Relaxed structures: MnNiP2S6

Biaxial strain was applied to MnNiP2S6 in the (001) plane. Positive strain is tensile. Indices refer to the conventional cell of the ordered crystal (C2). The atoms and the rest of the lattice relaxed, so that the only stress is the imposed one.

MnNiP2S6 (C2), -3.6% biaxial strain in the (001) plane, spin-polarized, relaxed in rev-vdW-DF2 (VASP):
{"group": "C2", "cell": {"a": 5.672, "b": 9.834, "c": 6.686, "beta": 106.07}, "sites": [["Mn", "2a", 0, 0.3329, 0], ["Ni", "2a", 0, 0.667, 0], ["P", "4c", 0.0567, 0.9999, 0.1721], ["S", "4c", 0.2357, 0.5048, 0.2495], ["S", "4c", 0.2383, 0.6705, 0.7508], ["S", "4c", 0.2477, 0.8248, 0.2504]]}

MnNiP2S6 (C2), -3.6% biaxial strain in the (001) plane, other dimensions held, spin-polarized, relaxed in rev-vdW-DF2 (VASP):
{"group": "C2", "cell": {"a": 5.672, "b": 9.834, "c": 6.593, "beta": 106.47}, "sites": [["Mn", "2a", 0, 0.3332, 0], ["Ni", "2a", 0, 0.6667, 0], ["P", "4c", 0.0585, 0.9999, 0.1746], ["S", "4c", 0.2362, 0.6707, 0.748], ["S", "4c", 0.2378, 0.5048, 0.2527], ["S", "4c", 0.2499, 0.3247, 0.7467]]}
